Relaxed structures: Cd2SnO4

The amount of Ge in Cd2SnO4 was varied, by putting it in place of one Cd atom in cells of 56, 28 and 14 atoms. In each cell the atoms and the lattice relaxed.

Ge substituting for Cd in Cd2SnO4 (Pbam), 6.25% Ge, relaxed in HSE06:
56
Lattice="-5.6123 -0.035 -6.39 5.6123 0.035 -6.39 -0.0624 -9.9238 0" pbc="T T T"
O -0.808 -7.981 -11.332
O 0.751 -1.905 -11.165
Sn 0.002 -0.019 -11.197
O 1.203 -9.49 -9.604
Cd -2.513 -8.181 -9.59
Cd 0.328 -6.71 -9.616
O -1.493 -5.372 -9.616
O 1.503 -4.52 -9.581
Cd -0.343 -3.23 -9.601
Cd 2.464 -1.738 -9.573
O -1.348 -0.348 -9.629
O -3.512 -6.869 -8.088
Sn -0.097 -9.922 -7.994
O -0.797 -8.017 -8
O 1.993 -6.854 -7.981
Sn -2.809 -4.968 -7.989
Sn 2.77 -4.958 -7.998
O -2.014 -3.065 -8.033
O 0.75 -1.884 -8.007
O 3.576 -3.077 -7.942
O -4.368 -9.585 -6.39
O 1.213 -9.566 -6.39
Cd 2.94 -8.24 -6.39
Cd -2.618 -8.109 -6.39
Ge 5.555 -6.814 -6.39
Cd 0.264 -6.718 -6.39
O 4.07 -5.496 -6.39
O -1.499 -5.355 -6.39
O 1.497 -4.536 -6.39
O -4.004 -4.389 -6.39
Cd -0.344 -3.195 -6.39
Cd 5.296 -3.2 -6.39
Cd -3.145 -1.825 -6.39
Cd 2.453 -1.769 -6.39
O -1.335 -0.404 -6.39
O 4.29 -0.378 -6.39
Sn -0.097 -9.922 -4.786
O -0.797 -8.017 -4.781
O 1.993 -6.854 -4.799
Sn -2.809 -4.968 -4.791
Sn 2.77 -4.958 -4.782
O 3.576 -3.077 -4.838
O 0.75 -1.884 -4.773
O -3.512 -6.869 -4.692
O -2.014 -3.065 -4.748
O 1.203 -9.49 -3.176
Cd -2.513 -8.181 -3.19
Cd 0.328 -6.71 -3.164
O -1.493 -5.372 -3.164
O 1.503 -4.52 -3.199
Cd -0.343 -3.23 -3.179
Cd 2.464 -1.738 -3.207
O -1.348 -0.348 -3.151
O 0.751 -1.905 -1.615
Sn 0.002 -0.019 -1.583
O -0.808 -7.981 -1.448

Ge substituting for Cd in Cd2SnO4 (Pbam), 6.25% Ge, relaxed in PBEsol:
56
Lattice="-5.6001 -0.0263 -6.4026 5.6001 0.0263 -6.4026 -0.047 -9.8963 0" pbc="T T T"
O -0.748 -7.926 -11.348
O 0.741 -1.924 -11.186
Sn 0.007 -0.015 -11.216
O 1.244 -9.481 -9.616
Cd -2.494 -8.145 -9.6
Cd 0.334 -6.689 -9.616
O -1.479 -5.35 -9.618
O 1.473 -4.546 -9.596
Cd -0.348 -3.222 -9.613
Cd 2.455 -1.727 -9.59
O -1.36 -0.325 -9.644
O -3.544 -6.872 -8.054
Sn -0.077 -9.895 -8.01
O -0.779 -7.967 -8.012
O 2.028 -6.87 -7.999
Sn -2.811 -4.953 -8.001
Sn 2.78 -4.95 -8.013
O -2.029 -3.032 -8.043
O 3.556 -3.043 -7.967
O 0.737 -1.908 -8.018
O -4.316 -9.566 -6.403
O 1.247 -9.55 -6.403
Cd 2.988 -8.216 -6.403
Cd -2.557 -8.118 -6.403
Ge -5.557 -6.833 -6.403
Cd 0.295 -6.692 -6.403
O 4.132 -5.439 -6.403
O -1.48 -5.327 -6.403
O 1.479 -4.563 -6.403
O -4.046 -4.421 -6.403
Cd -0.349 -3.199 -6.403
Cd 5.268 -3.192 -6.403
Cd -3.145 -1.808 -6.403
Cd 2.441 -1.756 -6.403
O -1.353 -0.376 -6.403
O 4.264 -0.36 -6.403
Sn -0.077 -9.895 -4.795
O -0.779 -7.967 -4.793
O -3.544 -6.872 -4.751
O 2.028 -6.87 -4.807
Sn -2.811 -4.953 -4.804
Sn 2.78 -4.95 -4.792
O -2.029 -3.032 -4.762
O 3.556 -3.043 -4.838
O 0.737 -1.908 -4.787
O 1.244 -9.481 -3.189
Cd -2.494 -8.145 -3.205
Cd 0.334 -6.689 -3.189
O -1.479 -5.35 -3.187
O 1.473 -4.546 -3.209
Cd -0.348 -3.222 -3.192
Cd 2.455 -1.727 -3.215
O -1.36 -0.325 -3.161
O 0.741 -1.924 -1.619
Sn 0.007 -0.015 -1.589
O -0.748 -7.926 -1.457

Ge substituting for Cd in Cd2SnO4 (Pbam), 6.25% Ge, relaxed in r2SCAN:
56
Lattice="-5.6294 -0.0316 -6.4011 5.6294 0.0316 -6.4011 -0.0568 -9.8914 0" pbc="T T T"
O -0.789 -7.937 -11.357
O 0.748 -1.913 -11.183
Sn 0.007 -0.018 -11.217
O 1.219 -9.457 -9.619
Cd -2.508 -8.15 -9.609
Cd 0.338 -6.69 -9.63
O -1.496 -5.358 -9.631
O 1.5 -4.515 -9.599
Cd -0.35 -3.222 -9.617
Cd 2.467 -1.73 -9.588
O -1.353 -0.343 -9.649
O -3.525 -6.858 -8.09
Sn -0.093 -9.89 -8.009
O -0.791 -7.977 -8.014
O 2.015 -6.849 -7.994
Sn -2.817 -4.952 -8.001
Sn 2.78 -4.943 -8.013
O 3.579 -3.054 -7.958
O -2.024 -3.042 -8.049
O 0.745 -1.892 -8.02
O -4.365 -9.559 -6.401
O 1.222 -9.537 -6.401
Cd 2.967 -8.222 -6.401
Cd -2.601 -8.095 -6.401
Ge 5.583 -6.777 -6.401
Cd 0.282 -6.693 -6.401
O 4.098 -5.468 -6.401
O -1.497 -5.336 -6.401
O 1.498 -4.529 -6.401
O -4.016 -4.364 -6.401
Cd -0.352 -3.187 -6.401
Cd 5.303 -3.195 -6.401
Cd -3.162 -1.822 -6.401
Cd 2.452 -1.762 -6.401
O -1.346 -0.398 -6.401
O 4.301 -0.376 -6.401
Sn -0.093 -9.89 -4.793
O -0.791 -7.977 -4.788
O 2.015 -6.849 -4.808
Sn -2.817 -4.952 -4.801
Sn 2.78 -4.943 -4.789
O 3.579 -3.054 -4.844
O -2.024 -3.042 -4.753
O 0.745 -1.892 -4.782
O -3.525 -6.858 -4.712
O 1.219 -9.457 -3.183
Cd -2.508 -8.15 -3.193
Cd 0.338 -6.69 -3.172
O -1.496 -5.358 -3.171
O 1.5 -4.515 -3.203
Cd -0.35 -3.222 -3.185
Cd 2.467 -1.73 -3.214
O -1.353 -0.343 -3.154
O 0.748 -1.913 -1.619
Sn 0.007 -0.018 -1.585
O -0.789 -7.937 -1.445

Ge substituting for Cd in Cd2SnO4 (Pbam), 12.5% Ge, relaxed in HSE06:
28
Lattice="0 0 6.4013 5.6827 0.0807 3.2007 0.1436 9.8283 0" pbc="T T T"
O 0.854 7.938 1.632
O 2.247 3.052 1.693
O 1.235 0.425 3.201
Cd 3.118 1.66 3.201
Ge 5.722 3.145 3.201
Cd 0.464 3.198 3.201
O 4.291 4.513 3.201
O 1.668 5.382 3.201
Cd 5.477 6.7 3.201
Cd 2.592 8.076 3.201
O 4.456 9.509 3.201
O 5.003 2.035 4.67
O 2.247 3.052 4.708
Sn 2.941 4.951 4.813
O 3.766 6.841 4.771
O 0.854 7.938 4.769
Sn 5.789 9.9 4.798
O 1.291 0.328 6.401
Cd 3.037 1.837 6.401
O 4.277 4.54 6.401
O 1.768 5.553 6.401
Cd 5.443 6.691 6.401
Cd 2.603 8.076 6.401
O 4.434 9.647 6.401
Sn 2.941 4.951 7.989
O 3.766 6.841 8.031
Sn 5.789 9.9 8.005
O 5.003 2.035 8.132

Ge substituting for Cd in Cd2SnO4 (Pbam), 12.5% Ge, relaxed in PBEsol:
28
Lattice="0 0 6.4113 5.6543 0.0613 3.2056 0.1096 9.8237 0" pbc="T T T"
O 0.827 7.912 1.629
O 2.194 3.023 1.671
O 1.261 0.405 3.206
Cd 3.112 1.676 3.206
Cd 0.439 3.195 3.206
O 4.275 4.512 3.206
O 1.606 5.34 3.206
Cd 5.414 6.683 3.206
Cd 2.553 8.086 3.206
O 4.387 9.503 3.206
O 4.975 2.03 4.7
O 2.194 3.023 4.74
Sn 2.902 4.939 4.82
O 3.712 6.847 4.779
O 0.827 7.912 4.783
Sn 5.734 9.873 4.805
O 1.306 0.335 6.411
Cd 3.069 1.813 6.411
Ge 0.089 3.076 6.411
O 4.248 4.537 6.411
O 1.694 5.503 6.411
Cd 5.386 6.67 6.411
Cd 2.567 8.074 6.411
O 4.366 9.618 6.411
Sn 2.902 4.939 8.003
O 3.712 6.847 8.043
Sn 5.734 9.873 8.017
O 4.975 2.03 8.123

Ge substituting for Cd in Cd2SnO4 (Pbam), 12.5% Ge, relaxed in r2SCAN:
28
Lattice="0 0 6.4103 5.6929 0.0712 3.2051 0.1278 9.8091 0" pbc="T T T"
O 0.847 7.913 1.635
O 2.237 3.034 1.692
O 1.238 0.431 3.205
Cd 3.125 1.65 3.205
Ge 5.726 3.142 3.205
Cd 0.461 3.186 3.205
O 4.294 4.496 3.205
O 1.656 5.367 3.205
Cd 5.472 6.68 3.205
Cd 2.582 8.059 3.205
O 4.448 9.473 3.205
O 5.004 2.031 4.678
O 2.237 3.034 4.719
Sn 2.935 4.937 4.821
O 3.764 6.83 4.777
O 0.847 7.913 4.775
Sn 5.786 9.87 4.803
O 1.299 0.333 6.41
Cd 3.064 1.828 6.41
O 4.276 4.516 6.41
O 1.757 5.547 6.41
Cd 5.437 6.666 6.41
Cd 2.598 8.059 6.41
O 4.424 9.613 6.41
Sn 2.935 4.937 8
O 3.764 6.83 8.044
Sn 5.786 9.87 8.017
O 5.004 2.031 8.143

Ge substituting for Cd in Cd2SnO4 (Pbam), 25% Ge, relaxed in HSE06:
14
Lattice="0 0 3.2165 5.8124 0.1904 0 0.3385 9.7423 0" pbc="T T T"
O 1.268 0.309 0
Cd 3.043 1.757 0
Ge 0.146 3.06 0
O 4.546 4.566 0
O 1.983 5.573 0
Cd 5.719 6.733 0
Cd 2.759 7.995 0
O 4.729 9.65 0
O 5.218 2.172 1.608
O 2.541 3.097 1.608
Sn 3.134 4.982 1.608
O 4.006 6.86 1.608
O 0.961 7.833 1.608
Sn 6.078 9.908 1.608

Ge substituting for Cd in Cd2SnO4 (Pbam), 25% Ge, relaxed in PBEsol:
14
Lattice="0 0 3.2181 5.7133 0.12 0 0.2142 9.7676 0" pbc="T T T"
O 1.257 0.355 0
Cd 3.053 1.753 0
Ge 0.171 3.07 0
O 4.41 4.525 0
O 1.821 5.515 0
Cd 5.548 6.686 0
Cd 2.66 8.029 0
O 4.5 9.569 0
O 5.039 2.089 1.609
O 2.344 3.056 1.609
Sn 3.007 4.953 1.609
O 3.87 6.842 1.609
O 0.91 7.857 1.609
Sn 5.866 9.859 1.609

Ge substituting for Cd in Cd2SnO4 (Pbam), 25% Ge, relaxed in r2SCAN:
14
Lattice="0 0 3.2179 5.7832 0.156 0 0.2786 9.7578 0" pbc="T T T"
O 1.256 0.334 0
Cd 3.045 1.752 0
Ge 0.124 3.065 0
O 4.492 4.536 0
O 1.929 5.572 0
Cd 5.663 6.71 0
Cd 2.73 8.018 0
O 4.632 9.599 0
O 5.131 2.127 1.609
O 2.467 3.087 1.609
Sn 3.082 4.973 1.609
O 3.969 6.847 1.609
O 0.95 7.851 1.609
Sn 5.992 9.883 1.609
